Computed properties of Ru8Ge (I4/mmm)

Ru8Ge was built from Ni8Ge (I4/mmm) by replacing Ni by Ru.

r2SCAN: meta-GGA DFT (VASP), gave the structure
SevenNet-l3i5: machine-learned potential, relaxed for itself

Computing times, on virtual CPUs of a shared AMD EPYC server
Method | k-points | One run
r2SCAN (VASP) | 10×10×10 | not given
MS1 (VASP) | 10×10×10 | not given
SevenNet-l3i5 | n/a | under 1 s on 1 CPU
PBEsol+DMFT (w2dynamics) | 10×10×10 | 18 min on 8 CPUs
One run is the wall time to compute the 9-atom cell from scratch, at fixed geometry with those k-points, plus any analysis of its bands, orbitals and charges, which differs between methods. DMFT's k-points and times are for primitive cells, which can have fewer atoms, and one run covers its bands and all the iterations of its loop.

The density of states is a broadened average over interpolated bands, and can be 20% or more from the value at the Fermi level itself.

Property | r2SCAN | SevenNet-l3i5
Formation energy (eV/atom) | 0.063 | 0.041
Volume per atom (Å³) | 13.76 | 14.11
Bulk modulus (GPa) | n/a | 289
Density of states at E_F (states/eV per atom) | 0.84 | n/a

It has no band gap in r2SCAN, and the states at the Fermi level are mainly Ru d. Dynamical mean-field theory (PBEsol+DMFT in w2dynamics; U = 4.7 eV and J = 0.62 eV on Ru d) describes the paramagnet at 600 K. Such results depend on U and J. The paramagnet is a Fermi liquid. It has a mass enhancement of 1.2 and no large unscreened d moment.

At 0 K, SevenNet-l3i5 finds no imaginary vibration in a supercell of 72 atoms. In r2SCAN it is unstable against its elements.

data_Ru8Ge
_symmetry_space_group_name_H-M 'I4/mmm'
_symmetry_Int_Tables_number 139
_cell_length_a 8.069
_cell_length_b 8.069
_cell_length_c 3.803
_cell_angle_alpha 90
_cell_angle_beta 90
_cell_angle_gamma 90
loop_
_atom_site_label
_atom_site_fract_x
_atom_site_fract_y
_atom_site_fract_z
Ru1 0.327 0.327 0
Ru2 0 0.3404 0
Ge1 0 0 0